Relaxed structures: SnSi3

Films of SnSi3 with (010) faces were cut to different thicknesses. Hydrogen caps every broken bond. Indices refer to the conventional cell of the ordered crystal (Fmm2). On the tetragonal axes of the simpler crystal in which Si and Sn aren't told apart, (010) is of the type {110}. The in-plane lattice was held at the bulk's, and all atoms relaxed.

The (010) surface of SnSi3 (Fmm2), 4.8 Å film, hydrogen-capped, relaxed in PBEsol (VASP):
8
Lattice="5.4637 0 0 -1.4784 3.7376 0 0 0 18.1058" pbc="T T F"
H -0.197 0.815 6.393
H -1.064 3.009 6.393
Si -0.686 1.89 7.302
Sn 2.984 1.18 9.053
Si 0.788 2.473 9.053
Si -0.686 1.89 10.804
H -0.197 0.815 11.713
H -1.064 3.009 11.713

The (010) surface of SnSi3 (Fmm2), 9.6 Å film, hydrogen-capped, relaxed in PBEsol (VASP):
12
Lattice="5.4637 0 0 -1.4784 3.7376 0 0 0 22.9116" pbc="T T F"
H -0.183 0.816 6.399
H -1.054 3.017 6.399
Si -0.669 1.896 7.306
Sn 2.99 1.183 9.04
Si 0.795 2.476 9.061
Si -0.686 1.89 10.82
Si 0.053 0.021 12.091
Si 1.534 0.607 13.851
Sn 2.251 3.052 13.871
Si 0.07 0.028 15.605
H -0.315 1.148 16.512
H -0.923 2.685 16.512

The (010) surface of SnSi3 (Fmm2), 14.4 Å film, hydrogen-capped, relaxed in PBEsol (VASP):
16
Lattice="5.4637 0 0 -1.4784 3.7376 0 0 0 27.7173" pbc="T T F"
H -0.178 0.818 6.399
H -1.048 3.019 6.399
Si -0.663 1.899 7.306
Sn 2.997 1.186 9.042
Si 0.802 2.478 9.061
Si -0.679 1.893 10.822
Si 0.063 0.025 12.094
Si 1.533 0.606 13.859
Sn 2.25 3.051 13.859
Si 0.063 0.025 15.623
Si -0.679 1.893 16.895
Sn 2.997 1.186 18.676
Si 0.802 2.478 18.657
Si -0.663 1.899 20.411
H -0.178 0.818 21.318
H -1.048 3.019 21.318

The (010) surface of SnSi3 (Fmm2), 19.2 Å film, hydrogen-capped, relaxed in PBEsol (VASP):
20
Lattice="5.4637 0 0 -1.4784 3.7376 0 0 0 32.5231" pbc="T T F"
H -0.174 0.82 6.398
H -1.044 3.021 6.398
Si -0.659 1.901 7.306
Sn 3.001 1.187 9.04
Si 0.805 2.48 9.06
Si -0.675 1.894 10.822
Si 0.067 0.026 12.094
Si 1.537 0.608 13.858
Sn 2.254 3.053 13.859
Si 0.067 0.026 15.625
Si -0.672 1.895 16.898
Sn 2.993 1.184 18.664
Si 0.797 2.477 18.665
Si -0.673 1.895 20.429
Si 0.064 0.025 21.701
Si 1.545 0.611 23.463
Sn 2.262 3.056 23.483
Si 0.08 0.032 25.218
H -0.305 1.152 26.125
H -0.913 2.689 26.125
